Relaxed structures: ZrTiSi2

Films of ZrTiSi2 with (100) faces were cut to different thicknesses. Each has the bulk's composition, and bare surfaces. Indices refer to the conventional cell of the ordered crystal (Pmn21). The in-plane lattice was held at the bulk's, and all atoms relaxed.

ZrTiSi2 (Pmn21), relaxed in LDA (CP2K):
{"group": "Pmn2_1", "cell": {"a": 3.66, "b": 6.661, "c": 5.103}, "sites": [["Si", "2a", 0, 0.1899, 0.8575], ["Si", "2a", 0, 0.722, 0.6421], ["Ti", "2a", 0, 0.0746, 0.3738], ["Zr", "2a", 0, 0.5756, 0.1265]]}

The (100) surface of ZrTiSi2 (Pmn21), 3.7 Å film, relaxed in PBEsol (Quantum ESPRESSO):
8
Lattice="6.6939 0 0 0 5.1378 0 0 0 14.8502" pbc="T T F"
Si 4.848 3.114 6.391
Si 1.356 4.607 6.382
Zr 3.844 0.593 6.574
Ti 0.486 1.961 6.762
Ti 6.208 4.53 8.088
Zr 2.85 3.162 8.276
Si 1.846 0.545 8.459
Si 5.337 2.038 8.468

The (100) surface of ZrTiSi2 (Pmn21), 3.7 Å film, relaxed in LDA (CP2K):
8
Lattice="6.6604 0 0 0 5.1034 0 0 0 14.8502" pbc="T T F"
Si 4.822 3.096 6.403
Si 1.344 4.571 6.391
Zr 3.826 0.585 6.576
Ti 0.487 1.955 6.766
Ti 6.173 4.507 8.084
Zr 2.834 3.137 8.274
Si 1.839 0.544 8.447
Si 5.316 2.019 8.459

The (100) surface of ZrTiSi2 (Pmn21), 5.6 Å film, relaxed in PBEsol (Quantum ESPRESSO):
12
Lattice="6.6939 0 0 0 5.1378 0 0 0 16.7003" pbc="T T F"
Si 4.867 3.16 6.415
Si 1.286 4.579 6.409
Zr 3.846 0.583 6.559
Ti 0.497 1.975 6.735
Si 1.908 0.674 8.35
Si 5.318 1.848 8.35
Zr 2.833 3.182 8.35
Ti 6.19 4.529 8.35
Ti 0.497 1.975 9.965
Zr 3.846 0.583 10.141
Si 4.867 3.16 10.286
Si 1.286 4.579 10.292

The (100) surface of ZrTiSi2 (Pmn21), 5.6 Å film, relaxed in LDA (CP2K):
12
Lattice="6.6604 0 0 0 5.1034 0 0 0 16.7003" pbc="T T F"
Si 4.843 3.136 6.435
Si 1.278 4.551 6.428
Zr 3.825 0.577 6.572
Ti 0.495 1.968 6.747
Si 1.898 0.674 8.35
Si 5.297 1.825 8.35
Zr 2.816 3.161 8.35
Ti 6.158 4.494 8.35
Ti 0.495 1.968 9.953
Zr 3.825 0.577 10.129
Si 4.843 3.136 10.266
Si 1.278 4.551 10.272

The (100) surface of ZrTiSi2 (Pmn21), 7.4 Å film, relaxed in PBEsol (Quantum ESPRESSO):
16
Lattice="6.6939 0 0 0 5.1378 0 0 0 18.5505" pbc="T T F"
Si 4.911 3.135 6.437
Si 1.308 4.618 6.424
Zr 3.877 0.583 6.589
Ti 0.529 1.992 6.731
Zr 2.86 3.202 8.288
Ti 6.215 4.49 8.322
Si 1.902 0.705 8.367
Si 5.377 1.825 8.375
Ti 0.479 1.921 10.229
Si 4.792 3.274 10.184
Si 1.317 4.394 10.175
Zr 3.834 0.633 10.262
Ti 6.165 4.561 11.82
Zr 2.817 3.152 11.962
Si 1.783 0.566 12.113
Si 5.386 2.049 12.126

The (100) surface of ZrTiSi2 (Pmn21), 7.4 Å film, relaxed in LDA (CP2K):
16
Lattice="6.6604 0 0 0 5.1034 0 0 0 18.5505" pbc="T T F"
Si 1.3 4.591 6.449
Si 4.886 3.111 6.463
Zr 3.857 0.575 6.608
Ti 0.526 1.985 6.754
Zr 2.846 3.181 8.296
Ti 6.183 4.46 8.33
Si 1.894 0.705 8.377
Si 5.354 1.806 8.385
Ti 0.477 1.908 10.22
Si 4.766 3.256 10.174
Si 1.306 4.357 10.166
Zr 3.815 0.629 10.254
Ti 6.134 4.537 11.797
Zr 2.804 3.127 11.942
Si 1.774 0.56 12.088
Si 5.361 2.039 12.101
